Relaxed structures: Ba6MgPbO2

Biaxial strain was applied to Ba6MgPbO2 in the (001) plane. Positive strain is tensile. The atoms and the rest of the lattice relaxed, so that the only stress is the imposed one.

Ba6MgPbO2 (Fm-3m), relaxed in r2SCAN+rVV10 (our DFT code):
{"group": "Fm-3m", "cell": {"a": 10.998}, "sites": [["Ba", "24d", 0, 0.25, 0.25], ["Mg", "4b", 0, 0, 0.5], ["O", "8c", 0.25, 0.25, 0.25], ["Pb", "4a", 0, 0, 0]]}

Ba6MgPbO2 (Fm-3m), relaxed in LDA (SIESTA):
{"group": "Fm-3m", "cell": {"a": 10.76}, "sites": [["Ba", "24d", 0, 0.25, 0.25], ["Mg", "4b", 0, 0, 0.5], ["O", "8c", 0.25, 0.25, 0.25], ["Pb", "4a", 0, 0, 0]]}

Ba6MgPbO2 (Fm-3m), -1% biaxial strain in the (001) plane, relaxed in r2SCAN (our DFT code):
{"group": "I4/mmm", "cell": {"a": 7.75, "c": 11.18}, "sites": [["Ba", "4c", 0, 0.5, 0], ["Ba", "8f", 0.25, 0.25, 0.25], ["Mg", "2b", 0, 0, 0.5], ["O", "4d", 0, 0.5, 0.25], ["Pb", "2a", 0, 0, 0]]}

Ba6MgPbO2 (Fm-3m), -1% biaxial strain in the (001) plane, relaxed in PBEsol (our DFT code):
{"group": "I4/mmm", "cell": {"a": 7.628, "c": 10.996}, "sites": [["Ba", "4c", 0, 0.5, 0], ["Ba", "8f", 0.25, 0.25, 0.25], ["Mg", "2b", 0, 0, 0.5], ["O", "4d", 0, 0.5, 0.25], ["Pb", "2a", 0, 0, 0]]}

Ba6MgPbO2 (Fm-3m), -1% biaxial strain in the (001) plane, relaxed in r2SCAN+rVV10 (our DFT code):
{"group": "I4/mmm", "cell": {"a": 7.699, "c": 11.101}, "sites": [["Ba", "4c", 0, 0.5, 0], ["Ba", "8f", 0.25, 0.25, 0.25], ["Mg", "2b", 0, 0, 0.5], ["O", "4d", 0, 0.5, 0.25], ["Pb", "2a", 0, 0, 0]]}

Ba6MgPbO2 (Fm-3m), -1% biaxial strain in the (001) plane, relaxed in HSE06 (our DFT code):
{"group": "I4/mmm", "cell": {"a": 7.754, "c": 11.209}, "sites": [["Ba", "4c", 0, 0.5, 0], ["Ba", "8f", 0.25, 0.25, 0.25], ["Mg", "2b", 0, 0, 0.5], ["O", "4d", 0, 0.5, 0.25], ["Pb", "2a", 0, 0, 0]]}

Ba6MgPbO2 (Fm-3m), -1% biaxial strain in the (001) plane, relaxed in LDA (SIESTA):
{"group": "I4/mmm", "cell": {"a": 7.533, "c": 10.859}, "sites": [["Ba", "4c", 0, 0.5, 0], ["Ba", "8f", 0.25, 0.25, 0.25], ["Mg", "2b", 0, 0, 0.5], ["O", "4d", 0, 0.5, 0.25], ["Pb", "2a", 0, 0, 0]]}

Ba6MgPbO2 (Fm-3m), +1% biaxial strain in the (001) plane, relaxed in r2SCAN (our DFT code):
{"group": "I4/mmm", "cell": {"a": 7.907, "c": 10.963}, "sites": [["Ba", "4c", 0, 0.5, 0], ["Ba", "8f", 0.25, 0.25, 0.25], ["Mg", "2b", 0, 0, 0.5], ["O", "4d", 0, 0.5, 0.25], ["Pb", "2a", 0, 0, 0]]}

Ba6MgPbO2 (Fm-3m), +1% biaxial strain in the (001) plane, relaxed in PBEsol (our DFT code):
{"group": "I4/mmm", "cell": {"a": 7.782, "c": 10.797}, "sites": [["Ba", "4c", 0, 0.5, 0], ["Ba", "8f", 0.25, 0.25, 0.25], ["Mg", "2b", 0, 0, 0.5], ["O", "4d", 0, 0.5, 0.25], ["Pb", "2a", 0, 0, 0]]}

Ba6MgPbO2 (Fm-3m), +1% biaxial strain in the (001) plane, relaxed in r2SCAN+rVV10 (our DFT code):
{"group": "I4/mmm", "cell": {"a": 7.855, "c": 10.897}, "sites": [["Ba", "4c", 0, 0.5, 0], ["Ba", "8f", 0.25, 0.25, 0.25], ["Mg", "2b", 0, 0, 0.5], ["O", "4d", 0, 0.5, 0.25], ["Pb", "2a", 0, 0, 0]]}

Ba6MgPbO2 (Fm-3m), +1% biaxial strain in the (001) plane, relaxed in HSE06 (our DFT code):
{"group": "I4/mmm", "cell": {"a": 7.91, "c": 10.945}, "sites": [["Ba", "4c", 0, 0.5, 0], ["Ba", "8f", 0.25, 0.25, 0.25], ["Mg", "2b", 0, 0, 0.5], ["O", "4d", 0, 0.5, 0.25], ["Pb", "2a", 0, 0, 0]]}

Ba6MgPbO2 (Fm-3m), +1% biaxial strain in the (001) plane, relaxed in LDA (SIESTA):
{"group": "I4/mmm", "cell": {"a": 7.685, "c": 10.662}, "sites": [["Ba", "4c", 0, 0.5, 0], ["Ba", "8f", 0.25, 0.25, 0.25], ["Mg", "2b", 0, 0, 0.5], ["O", "4d", 0, 0.5, 0.25], ["Pb", "2a", 0, 0, 0]]}

Ba6MgPbO2 (Fm-3m), +2% biaxial strain in the (001) plane, relaxed in r2SCAN (our DFT code):
{"group": "I4/mmm", "cell": {"a": 7.985, "c": 10.861}, "sites": [["Ba", "4c", 0, 0.5, 0], ["Ba", "8f", 0.25, 0.25, 0.25], ["Mg", "2b", 0, 0, 0.5], ["O", "4d", 0, 0.5, 0.25], ["Pb", "2a", 0, 0, 0]]}

Ba6MgPbO2 (Fm-3m), +2% biaxial strain in the (001) plane, relaxed in PBEsol (our DFT code):
{"group": "I4/mmm", "cell": {"a": 7.859, "c": 10.7}, "sites": [["Ba", "4c", 0, 0.5, 0], ["Ba", "8f", 0.25, 0.25, 0.25], ["Mg", "2b", 0, 0, 0.5], ["O", "4d", 0, 0.5, 0.25], ["Pb", "2a", 0, 0, 0]]}

Ba6MgPbO2 (Fm-3m), +2% biaxial strain in the (001) plane, relaxed in r2SCAN+rVV10 (our DFT code):
{"group": "I4/mmm", "cell": {"a": 7.933, "c": 10.799}, "sites": [["Ba", "4c", 0, 0.5, 0], ["Ba", "8f", 0.25, 0.25, 0.25], ["Mg", "2b", 0, 0, 0.5], ["O", "4d", 0, 0.5, 0.25], ["Pb", "2a", 0, 0, 0]]}

Ba6MgPbO2 (Fm-3m), +2% biaxial strain in the (001) plane, relaxed in HSE06 (our DFT code):
{"group": "I4/mmm", "cell": {"a": 7.989, "c": 10.825}, "sites": [["Ba", "4c", 0, 0.5, 0], ["Ba", "8f", 0.25, 0.25, 0.25], ["Mg", "2b", 0, 0, 0.5], ["O", "4d", 0, 0.5, 0.25], ["Pb", "2a", 0, 0, 0]]}

Ba6MgPbO2 (Fm-3m), +2% biaxial strain in the (001) plane, relaxed in LDA (SIESTA):
{"group": "I4/mmm", "cell": {"a": 7.761, "c": 10.567}, "sites": [["Ba", "4c", 0, 0.5, 0], ["Ba", "8f", 0.25, 0.25, 0.25], ["Mg", "2b", 0, 0, 0.5], ["O", "4d", 0, 0.5, 0.25], ["Pb", "2a", 0, 0, 0]]}

Ba6MgPbO2 (Fm-3m), +2% biaxial strain in the (001) plane, other dimensions held, relaxed in r2SCAN (our DFT code):
{"group": "I4/mmm", "cell": {"a": 7.985, "c": 11.071}, "sites": [["Ba", "4c", 0, 0.5, 0], ["Ba", "8f", 0.25, 0.25, 0.25], ["Mg", "2b", 0, 0, 0.5], ["O", "4d", 0, 0.5, 0.25], ["Pb", "2a", 0, 0, 0]]}

Ba6MgPbO2 (Fm-3m), +2% biaxial strain in the (001) plane, other dimensions held, relaxed in PBEsol (our DFT code):
{"group": "I4/mmm", "cell": {"a": 7.859, "c": 10.896}, "sites": [["Ba", "4c", 0, 0.5, 0], ["Ba", "8f", 0.25, 0.25, 0.25], ["Mg", "2b", 0, 0, 0.5], ["O", "4d", 0, 0.5, 0.25], ["Pb", "2a", 0, 0, 0]]}

Ba6MgPbO2 (Fm-3m), +2% biaxial strain in the (001) plane, other dimensions held, relaxed in r2SCAN+rVV10 (our DFT code):
{"group": "I4/mmm", "cell": {"a": 7.933, "c": 10.998}, "sites": [["Ba", "4c", 0, 0.5, 0], ["Ba", "8f", 0.25, 0.25, 0.25], ["Mg", "2b", 0, 0, 0.5], ["O", "4d", 0, 0.5, 0.25], ["Pb", "2a", 0, 0, 0]]}

Ba6MgPbO2 (Fm-3m), +2% biaxial strain in the (001) plane, other dimensions held, relaxed in HSE06 (our DFT code):
{"group": "I4/mmm", "cell": {"a": 7.989, "c": 11.076}, "sites": [["Ba", "4c", 0, 0.5, 0], ["Ba", "8f", 0.25, 0.25, 0.25], ["Mg", "2b", 0, 0, 0.5], ["O", "4d", 0, 0.5, 0.25], ["Pb", "2a", 0, 0, 0]]}

Ba6MgPbO2 (Fm-3m), +2% biaxial strain in the (001) plane, other dimensions held, relaxed in LDA (SIESTA):
{"group": "I4/mmm", "cell": {"a": 7.761, "c": 10.76}, "sites": [["Ba", "4c", 0, 0.5, 0], ["Ba", "8f", 0.25, 0.25, 0.25], ["Mg", "2b", 0, 0, 0.5], ["O", "4d", 0, 0.5, 0.25], ["Pb", "2a", 0, 0, 0]]}
